Relaxed structures: AuIn4

A uniaxial stress strained AuIn4 along [010]. Positive strain is tensile. Indices refer to the conventional cell of the ordered crystal (C2/m). On the hexagonal axes of the simpler crystal in which In and Au aren't told apart, [010] is of the type <11-20>. The atoms and the rest of the lattice relaxed, so that the only stress is the imposed one.

AuIn4 (C2/m), -1.6% uniaxial strain along [010], relaxed in PBEsol (VASP):
{"group": "C2/m", "cell": {"a": 6.225, "b": 3.511, "c": 11.172, "beta": 101.01}, "sites": [["Au", "2a", 0, 0, 0], ["In", "4i", 0.1097, 0.5, 0.8257], ["In", "4i", 0.2016, 0, 0.6077]]}

AuIn4 (C2/m), -0.8% uniaxial strain along [010], relaxed in PBEsol (VASP):
{"group": "C2/m", "cell": {"a": 6.191, "b": 3.539, "c": 11.14, "beta": 100.41}, "sites": [["Au", "2a", 0, 0, 0], ["In", "4i", 0.111, 0.5, 0.8259], ["In", "4i", 0.2021, 0, 0.6077]]}

AuIn4 (C2/m), +0.8% uniaxial strain along [010], relaxed in PBEsol (VASP):
{"group": "C2/m", "cell": {"a": 6.155, "b": 3.596, "c": 11.078, "beta": 99.82}, "sites": [["Au", "2a", 0, 0, 0], ["In", "4i", 0.1111, 0.5, 0.8262], ["In", "4i", 0.2026, 0, 0.6079]]}

AuIn4 (C2/m), +1.6% uniaxial strain along [010], relaxed in PBEsol (VASP):
{"group": "C2/m", "cell": {"a": 6.124, "b": 3.625, "c": 11.043, "beta": 99.37}, "sites": [["Au", "2a", 0, 0, 0], ["In", "4i", 0.1115, 0.5, 0.8261], ["In", "4i", 0.2031, 0, 0.6079]]}

AuIn4 (C2/m), +1.6% uniaxial strain along [010], other dimensions held, relaxed in PBEsol (VASP):
{"group": "C2/m", "cell": {"a": 6.172, "b": 3.625, "c": 11.111, "beta": 100.08}, "sites": [["Au", "2a", 0, 0, 0], ["In", "4i", 0.11, 0.5, 0.827], ["In", "4i", 0.203, 0, 0.6082]]}
